Relaxed structures: CaTlSbCl6

One point defect at a time was put into CaTlSbCl6: Cl vacancy; Sb interstitial; Kr interstitial. The perfect cell has 27 atoms. Its lattice was held, and the atoms relaxed.

CaTlSbCl6 (P312), relaxed in r2SCAN (VASP):
{"group": "P312", "cell": {"a": 7.054, "c": 6.785}, "sites": [["Ca", "1d", "1/3", "2/3", 0.5], ["Cl", "6l", 0.3734, 0.0086, 0.7242], ["Sb", "1f", "2/3", "1/3", 0.5], ["Tl", "1a", 0, 0, 0]]}

A neutral Cl vacancy in CaTlSbCl6 (P312), 27-atom cell, spin-polarized, relaxed in r2SCAN (VASP):
26
Lattice="-3.5269 -6.1088 6.7851 7.0538 0 6.7851 -3.5269 6.1088 6.7851" pbc="T T T"
Cl -1.355 -2.438 4.938
Cl -1.421 2.366 4.956
Tl 0.08 -0.147 6.763
Cl 1.372 -2.114 8.477
Cl 1.372 2.072 8.546
Cl -2.409 0.055 8.679
Cl -2.283 -4.042 8.776
Cl 4.678 0.088 8.813
Cl -2.368 4.058 8.756
Ca 0.068 3.914 9.933
Ca -3.492 -2.004 10.115
Ca 3.44 -2.043 10.112
Sb 3.595 2.04 10.202
Sb -3.539 2.077 10.183
Sb -0.161 -4.255 10.368
Cl 2.165 3.847 11.647
Cl 2.091 -3.832 11.724
Cl -4.331 0.085 11.7
Cl 2.69 0.083 11.727
Cl -1.379 2.451 11.725
Cl -1.357 -2.389 11.797
Tl -0.068 0.043 13.514
Cl 1.259 -2.213 15.439
Cl -2.601 0.03 15.473
Cl 1.337 2.169 15.461
Tl 0.025 0.056 20.228

A neutral Cl vacancy in CaTlSbCl6 (P312), 27-atom cell, spin-polarized, relaxed in PBEsol (VASP):
26
Lattice="-3.4953 -6.0541 6.7176 6.9907 0 6.7176 -3.4953 6.0541 6.7176" pbc="T T T"
Cl -1.333 -2.353 4.892
Cl -1.376 2.302 4.913
Tl 0.029 -0.135 6.76
Cl 1.339 -2.13 8.405
Cl 1.368 2.086 8.462
Cl -2.427 0.057 8.6
Cl -2.264 -3.988 8.666
Cl 4.592 0.077 8.673
Cl -2.335 4.005 8.663
Ca 0.07 3.903 9.856
Ca -3.463 -1.999 10.049
Ca 3.417 -2.023 10.013
Sb 3.553 2.026 10.094
Sb -3.506 2.059 10.091
Sb -0.124 -4.195 10.214
Cl 2.167 3.835 11.532
Cl 2.109 -3.832 11.594
Cl -4.332 0.075 11.599
Cl 2.619 0.067 11.598
Cl -1.331 2.394 11.607
Cl -1.317 -2.35 11.677
Tl -0.05 0.025 13.386
Cl 1.252 -2.193 15.289
Cl -2.565 0.025 15.286
Cl 1.327 2.158 15.296
Tl 0.013 0.06 20.055

A neutral Sb interstitial in CaTlSbCl6 (P312), 27-atom cell, spin-polarized, relaxed in r2SCAN (VASP):
28
Lattice="-3.5269 -6.1088 6.7851 7.0538 0 6.7851 -3.5269 6.1088 6.7851" pbc="T T T"
Cl -1.336 2.456 4.904
Cl -1.264 -2.25 5.007
Cl 3.316 -0.464 5.416
Tl -0.021 0.038 6.719
Cl -2.331 -3.577 8.448
Cl -2.621 0.272 8.516
Cl -2.333 4.006 8.606
Cl 1.348 -2.725 8.712
Cl 1.337 1.941 8.685
Cl 4.801 -0.046 8.802
Ca 0.009 3.868 10.031
Ca -3.535 -1.749 10.114
Sb 3.684 2.124 10.123
Sb -3.608 2.167 10.109
Sb 1.216 -4.736 10.168
Ca 3.548 -1.891 10.3
Sb -1.593 -4.936 10.534
Cl 2.387 3.784 11.529
Cl -4.53 0.267 11.638
Cl -1.418 2.204 11.614
Cl -1.422 -2.021 11.651
Cl 2.845 0.29 11.767
Cl 1.978 -3.159 12.174
Tl 0.015 -0.083 13.303
Tl 3.421 -5.902 13.437
Cl -2.713 -0.346 14.965
Cl 1.184 -1.945 15.52
Cl 1.161 2.231 15.576

A neutral Sb interstitial in CaTlSbCl6 (P312), 27-atom cell, spin-polarized, relaxed in PBEsol (VASP):
28
Lattice="-3.4953 -6.0541 6.7176 6.9907 0 6.7176 -3.4953 6.0541 6.7176" pbc="T T T"
Cl -1.297 2.416 4.832
Cl -1.249 -2.2 4.96
Cl 3.337 -0.431 5.369
Tl 0.014 0.106 6.566
Cl -2.35 -3.564 8.354
Cl -2.529 0.274 8.452
Cl 1.334 -2.677 8.638
Cl 1.319 1.932 8.592
Cl -2.333 4.026 8.567
Cl 4.723 -0.045 8.681
Ca 0.014 3.85 9.944
Ca -3.501 -1.726 10.005
Sb 3.64 2.097 9.991
Sb -3.571 2.153 10.019
Sb 1.198 -4.702 10.094
Ca 3.507 -1.881 10.197
Sb -1.605 -4.906 10.428
Cl 2.373 3.789 11.401
Cl -1.4 2.207 11.527
Cl -1.426 -2.117 11.563
Cl -4.468 0.247 11.561
Cl 2.788 0.282 11.645
Cl 1.981 -3.132 12.085
Tl -0.017 -0.126 13.146
Tl 3.379 -5.836 13.279
Cl -2.667 -0.356 14.812
Cl 1.186 -1.931 15.332
Cl 1.115 2.16 15.457

A neutral Kr interstitial in CaTlSbCl6 (P312), 27-atom cell, relaxed in r2SCAN (VASP):
{"group": "R32", "cell": {"a": 12.218, "c": 20.355}, "sites": [["Ca", "9e", 0, 0.3322, 0.5], ["Cl", "18f", 0.0586, 0.5303, 0.0829], ["Cl", "18f", 0.0847, 0.547, 0.7574], ["Cl", "18f", 0.0857, 0.5489, 0.4272], ["Kr", "3b", 0, 0, 0.5], ["Sb", "9e", 0, 0.6664, 0.5], ["Tl", "3a", 0, 0, 0], ["Tl", "6c", 0, 0, 0.3294]]}

A neutral Kr interstitial in CaTlSbCl6 (P312), 27-atom cell, relaxed in PBEsol (VASP):
{"group": "R32", "cell": {"a": 12.108, "c": 20.153}, "sites": [["Ca", "9e", 0, 0.3312, 0.5], ["Cl", "18f", 0.0596, 0.5323, 0.0829], ["Cl", "18f", 0.0853, 0.5469, 0.757], ["Cl", "18f", 0.0878, 0.5474, 0.4267], ["Kr", "3b", 0, 0, 0.5], ["Sb", "9e", 0, 0.6655, 0.5], ["Tl", "3a", 0, 0, 0], ["Tl", "6c", 0, 0, 0.3286]]}
